Relaxed structures: PtTe

One point defect at a time was put into PtTe: Pt vacancy; Pt interstitial. The perfect cell has 28 atoms. Its lattice was held, and the atoms relaxed.

A neutral Pt vacancy in PtTe (R-3m), 28-atom cell, relaxed in PBE (GPAW):
27
Lattice="6.0064 -1.1559 -6.8378 -2.0021 5.7797 -6.8378 4.0043 4.6237 6.8378" pbc="T T T"
Te 4.029 4.709 -11.767
Te 1.989 5.797 -8.827
Te 6.052 5.412 -8.355
Te 4.367 2.467 -8.301
Pt 2.023 3.474 -7.595
Pt 4.02 6.925 -7.588
Pt 5.888 1.211 -6.194
Pt 4.096 4.579 -6.141
Pt 0.011 4.658 -6.132
Pt 6.017 8.084 -6.082
Te 2.06 5.756 -4.943
Te 5.995 5.81 -4.763
Te 3.892 2.33 -4.734
Te 2.084 3.42 -2.139
Te 5.982 3.438 -2.008
Te 4.046 6.963 -2.008
Pt 1.957 1.174 -0.807
Pt 3.967 4.634 -0.795
Pt 7.946 4.575 -0.765
Pt 2.021 8.151 -0.783
Pt 1.901 5.824 0.635
Pt 3.969 2.307 0.682
Pt 5.957 5.776 0.725
Te 1.936 3.491 1.85
Te 5.972 3.45 1.93
Te 3.921 6.923 1.887
Te 3.947 4.623 4.777

A neutral Pt interstitial in PtTe (R-3m), 28-atom cell, relaxed in PBE (GPAW):
{"group": "R-3", "cell": {"a": 10.594, "c": 20.513}, "sites": [["Pt", "3b", 0, 0, 0.5], ["Pt", "6c", 0, 0, 0.3647], ["Pt", "18f", 0.0408, 0.2364, 0.0356], ["Pt", "18f", 0.0497, 0.2382, 0.2956], ["Te", "6c", 0, 0, 0.0956], ["Te", "18f", 0.0487, 0.2375, 0.7659], ["Te", "18f", 0.0515, 0.2434, 0.5727]]}
